Relaxed structures: NbSi3C2Ge2

Hydrostatic pressure was applied to NbSi3C2Ge2. The atoms and the lattice relaxed at each pressure.

NbSi3C2Ge2 (P3m1), unstable to distortion according to a learned potential, relaxed in PBEsol (GPAW) (doubtful: the result may have an error that comes from the set-up or the analysis):
{"group": "P3m1", "cell": {"a": 3.043, "c": 28.613}, "sites": [["C", "1a", 0, 0, 0.1368], ["C", "1a", 0, 0, 0.6456], ["C", "1c", "2/3", "1/3", 0.2247], ["C", "1c", "2/3", "1/3", 0.7342], ["Ge", "1a", 0, 0, 0.3765], ["Ge", "1a", 0, 0, 0.8722], ["Ge", "1c", "2/3", "1/3", 0.0304], ["Ge", "1c", "2/3", "1/3", 0.5392], ["Nb", "1a", 0, 0, 0.4675], ["Nb", "1c", "2/3", "1/3", 0.2992], ["Si", "1a", 0, 0, 0.2059], ["Si", "1a", 0, 0, 0.7122], ["Si", "1a", 0, 0, 0.9644], ["Si", "1c", "2/3", "1/3", 0.1169], ["Si", "1c", "2/3", "1/3", 0.6234], ["Si", "1c", "2/3", "1/3", 0.8009]]}

NbSi3C2Ge2 (P3m1), at 2 GPa, relaxed in PBEsol (GPAW) (doubtful: the result may have an error that comes from the set-up or the analysis):
{"group": "P3m1", "cell": {"a": 3.028, "c": 28.492}, "sites": [["C", "1a", 0, 0, 0.1366], ["C", "1a", 0, 0, 0.6458], ["C", "1c", "2/3", "1/3", 0.2247], ["C", "1c", "2/3", "1/3", 0.7346], ["Ge", "1a", 0, 0, 0.3765], ["Ge", "1a", 0, 0, 0.8724], ["Ge", "1c", "2/3", "1/3", 0.0302], ["Ge", "1c", "2/3", "1/3", 0.5394], ["Nb", "1a", 0, 0, 0.4674], ["Nb", "1c", "2/3", "1/3", 0.2992], ["Si", "1a", 0, 0, 0.2056], ["Si", "1a", 0, 0, 0.7125], ["Si", "1a", 0, 0, 0.9638], ["Si", "1c", "2/3", "1/3", 0.1165], ["Si", "1c", "2/3", "1/3", 0.6235], ["Si", "1c", "2/3", "1/3", 0.8013]]}

NbSi3C2Ge2 (P3m1), at 4 GPa, relaxed in PBEsol (GPAW) (doubtful: the result may have an error that comes from the set-up or the analysis):
{"group": "P3m1", "cell": {"a": 3.013, "c": 28.382}, "sites": [["C", "1a", 0, 0, 0.1364], ["C", "1a", 0, 0, 0.646], ["C", "1c", "2/3", "1/3", 0.2246], ["C", "1c", "2/3", "1/3", 0.735], ["Ge", "1a", 0, 0, 0.3765], ["Ge", "1a", 0, 0, 0.8726], ["Ge", "1c", "2/3", "1/3", 0.0301], ["Ge", "1c", "2/3", "1/3", 0.5395], ["Nb", "1a", 0, 0, 0.4673], ["Nb", "1c", "2/3", "1/3", 0.2992], ["Si", "1a", 0, 0, 0.2054], ["Si", "1a", 0, 0, 0.7127], ["Si", "1a", 0, 0, 0.9634], ["Si", "1c", "2/3", "1/3", 0.1161], ["Si", "1c", "2/3", "1/3", 0.6236], ["Si", "1c", "2/3", "1/3", 0.8016]]}

NbSi3C2Ge2 (P3m1), at 6 GPa, relaxed in PBEsol (GPAW) (doubtful: the result may have an error that comes from the set-up or the analysis):
{"group": "P3m1", "cell": {"a": 3.0, "c": 28.276}, "sites": [["C", "1a", 0, 0, 0.1362], ["C", "1a", 0, 0, 0.6462], ["C", "1c", "2/3", "1/3", 0.2245], ["C", "1c", "2/3", "1/3", 0.7353], ["Ge", "1a", 0, 0, 0.3765], ["Ge", "1a", 0, 0, 0.8728], ["Ge", "1c", "2/3", "1/3", 0.0299], ["Ge", "1c", "2/3", "1/3", 0.5396], ["Nb", "1a", 0, 0, 0.4673], ["Nb", "1c", "2/3", "1/3", 0.2991], ["Si", "1a", 0, 0, 0.2051], ["Si", "1a", 0, 0, 0.7129], ["Si", "1a", 0, 0, 0.963], ["Si", "1c", "2/3", "1/3", 0.1158], ["Si", "1c", "2/3", "1/3", 0.6237], ["Si", "1c", "2/3", "1/3", 0.802]]}
